Monoclinic In4Al2N3Sb3 from first principles

This crystal was modelled from In4Al2N3P3 (Cm; itself made from In2AlN3 by substitution) by replacing P by Sb.

We optimised the atoms and lattice with plane-wave PBE in VASP, keeping the symmetry. For comparison we relaxed it with the machine-learned potential SevenNet-l3i5.

Computing times, on virtual CPUs of a shared server
Method | k-points | One run
PBE (VASP) | 6×6×6 | 2.6 min on 6 CPUs
SCAN (VASP) | 6×6×6 | 3.9 min on 16 CPUs
SevenNet-l3i5 | n/a | under 1 s on 1 CPU
One run is the wall time to compute the 12-atom cell from scratch, at fixed geometry with those k-points, plus any analysis of its bands, orbitals and charges, which differs between methods.

An atom moved by 1.1 Å as the cell relaxed, so its bonds may not be those that it was built with. The cell's proportions changed by 70% as it relaxed. A machine-learned potential finds that this structure, once disturbed, distorts and gains at least 9 meV per atom. The density of states is a broadened average over interpolated bands, and can be 20% or more from the value at the Fermi level itself. The orbitals' densities at the program's own Fermi level add up to more than the PBE density of states. Two such values in three are over 10% too low, and some by half.

data_In4Al2N3Sb3
_symmetry_space_group_name_H-M 'Cm'
_symmetry_Int_Tables_number 8
_cell_length_a 5.806
_cell_length_b 10.11
_cell_length_c 9.006
_cell_angle_alpha 90
_cell_angle_beta 102.1
_cell_angle_gamma 90
loop_
_atom_site_label
_atom_site_fract_x
_atom_site_fract_y
_atom_site_fract_z
N1 0.3295 0.3462 0.6231
N2 0.3798 0 0.6533
Al1 0.6575 0 0.5769
Al2 0.429 0 0.8682
Sb1 0.1004 0.1453 0.2208
Sb2 0.5396 0 0.2257
In1 0.1529 0.1638 0.543
In2 0.4142 0.3277 0.8791

Formation energy (eV/atom): PBE gives −0.026, SevenNet-l3i5 gives −0.001
Volume per atom (Å³): PBE gives 21.54, SevenNet-l3i5 gives 21.66
Bulk modulus (GPa): SevenNet-l3i5 gives 39
Density of states within 0.4 eV of E_F (states/eV per atom): PBE gives 0.25

It has no band gap in PBE. Local-orbital LDA in the program CP2K disagrees on the formation energy, giving −0.189 eV/atom.

At 0 K, SevenNet-l3i5 finds no imaginary vibration in a supercell of 48 atoms.